Tetragonal PtCuAl from first principles

The starting structure is that of Cu (Fm-3m), with 1/3 of the Cu replaced by Pt and 1/3 of the Cu replaced by Al in one ordered arrangement.

VASP relaxed the cell in PBEsol, with PBE PAW potentials (Al, Cu, Pt), a 500 eV cutoff, Gaussian smearing of 0.1 eV. That geometry also served for r2SCAN (GPAW). A copy was also relaxed with the machine-learned potential PET-OMat-S.

Computing times, on virtual CPUs of a shared server
Method | k-points | One run
PBEsol (VASP) | 13×13×13 | not given
r2SCAN (GPAW) | 13×13×13 | 6.4 min on 2 CPUs
PET-OMat-S | n/a | under 1 s on 1 CPU
One run is the wall time to compute the 3-atom cell from scratch, at fixed geometry with those k-points, plus any analysis of its bands, orbitals and charges, which differs between methods.

A machine-learned potential finds that this structure, once disturbed, distorts and gains at least 25 meV per atom. The density of states is a broadened average over interpolated bands, and can be 20% or more from the value at the Fermi level itself. The Fermi velocity is from interpolated bands, which at times puts it 10 to 20% too low. The k-mesh alone can make changes of about 3% in the density of states, so its trend here is hardly resolved.

The crystal is tetragonal (I4mm). Its primitive cell in fractional coordinates:
a, b, c = 3.105, 3.105, 4.718 Å; α, β, γ = 109.21°, 70.79°, 90°
Al 0.0015 0.9985 0.9969
Cu 0.6594 0.3406 0.6812
Pt 0.339 0.661 0.3219

At 0 K, PET-OMat-S finds it unstable against strain.

Property | Method and value
Formation energy (eV/atom) | PBEsol gives −0.577, PET-OMat-S gives −0.579
Volume per atom (Å³) | PBEsol gives 13.42, PET-OMat-S gives 13.82
Density of states at E_F (states/eV per atom) | PBEsol gives 0.36, r2SCAN gives 0.33
Mean Fermi velocity (10⁵ m/s) | PBEsol gives 8.4, r2SCAN gives 9.1

It has no band gap in PBEsol. The force field EAM has no result, as it relaxes the crystal to another structure.